Computed properties of CsLaTe2O8 (P-3m1)

CsLaTe2O8 was modelled from RbScS2O8 (P-3m1) by replacing Rb by Cs, then replacing Sc by La, then replacing S by Te.

Method
We optimised the atoms and lattice with plane-wave r2SCAN in our DFT code, keeping the symmetry. We then ran the hybrid HSE06 (our DFT code) on the result. For comparison we relaxed it with PBEsol (our DFT code).

Computing times, on virtual CPUs of a shared AMD EPYC server
Method | k-points | One run
r2SCAN (our DFT code) | 5×5×3 | 32 s on 1 CPU
PBEsol (our DFT code) | 5×5×3 | 22 s on 1 CPU
r2SCAN (our DFT code, second run) | 5×5×3 | 18 s on 1 CPU
PBE0 (VASP) | 3×3×2 | not given
HSE06 (our DFT code) | 3×3×2 | 52 s on 1 CPU
HSE06+BSE (VASP) | 4×4×3 | not given
One run is the wall time to compute the 12-atom cell from scratch, at fixed geometry with those k-points, plus any analysis of its bands, orbitals and charges, which differs between methods. The time of a method with +BSE in its name includes its semilocal bands and screening, but not the run whose gap it borrows.

Spin-orbit coupling is left out of the properties listed below, though the crystal holds Te.

Structure
The crystal is trigonal (P-3m1). Its primitive cell in POSCAR format:
CsLaTe2O8
1.0
6.1483 0 0
-3.0741 5.3246 0
0 0 8.482
O Te La Cs
8 2 1 1
Direct
0.3333 0.6667 0.0331
0.6667 0.3333 0.9669
0.1739 0.8261 0.3231
0.8261 0.1739 0.6769
0.1739 0.3479 0.3231
0.8261 0.6521 0.6769
0.6521 0.8261 0.3231
0.3479 0.1739 0.6769
0.3333 0.6667 0.2447
0.6667 0.3333 0.7553
0 0 0.5
0 0 0

Properties
Property | r2SCAN | HSE06 | PBEsol
Band gap (eV) | 3.64 | 4.84 | 2.92
Formation energy (eV/atom) | −1.694 | n/a | −1.591
Volume per atom (Å³) | 23.14 | n/a | 23.01
Mean static permittivity | 7.7 | n/a | 9.7
Bulk modulus (GPa) | n/a | n/a | 16

In r2SCAN the gap is direct; the valence edge is mainly O p. BEEF-vdW in the program VASP disagrees on the volume per atom, giving 24.77 Å³.

Stability
At 0 K, r2SCAN finds a vibration that is very soft or unstable, though PBEsol finds no imaginary vibration at the zone centre.